Monoclinic MoTi2NbN4 from first principles

This crystal was derived from ZrTi2VN4 (P2/m; itself made from TiN by substitution) by replacing V by Nb, then replacing Zr by Mo.

Method
VASP relaxed the cell in PBEsol, with PBE PAW potentials (N, Ti_sv, Nb_sv, Mo_sv), a 520 eV cutoff, Gaussian smearing of 0.1 eV. A copy was also relaxed with the machine-learned potential PET-MAD-S 1.6.

Computing times, on virtual CPUs of a shared server
Method | k-points | One run
PBEsol (VASP) | 7×12×7 | 4.5 min on 1 CPU
r2SCAN (VASP) | 7×12×7 | 2.7 min on 4 CPUs
PET-MAD-S 1.6 | n/a | under 1 s on 1 CPU
One run is the wall time to compute the 8-atom cell from scratch, at fixed geometry with those k-points, plus any analysis of its bands, orbitals and charges, which differs between methods.

A machine-learned potential finds that this structure, once disturbed, distorts and gains at least 24 meV per atom. The density of states is a broadened average over interpolated bands, and can be 20% or more from the value at the Fermi level itself.

Structure
The crystal is monoclinic (P2/m). Its primitive cell in extended XYZ format, in Å:
8
Lattice="5.287 0 0.0303 0 3.0073 0 -1.7338 0 4.8841" pbc="T T T"
N 3.601 0 1.269
N -0.048 0 3.645
N 0.815 1.504 1.206
N 2.738 1.504 3.708
Ti 0 0 0
Ti -0.867 1.504 2.442
Nb 1.777 0 2.457
Mo 2.644 1.504 0.015

Properties
Property | Method and value
Formation energy (eV/atom) | PBEsol gives −1.387, PET-MAD-S 1.6 gives −1.366
Volume per atom (Å³) | PBEsol gives 9.73, PET-MAD-S 1.6 gives 9.91
Bulk modulus (GPa) | PET-MAD-S 1.6 gives 281
Density of states at E_F (states/eV per atom) | PBEsol gives 0.46

It has no band gap in PBEsol, and the states at the Fermi level are mainly Ti d and Mo d.

Stability
At 0 K, PET-MAD-S 1.6 finds it unstable, with imaginary vibration at the zone centre (down to 288i cm⁻¹).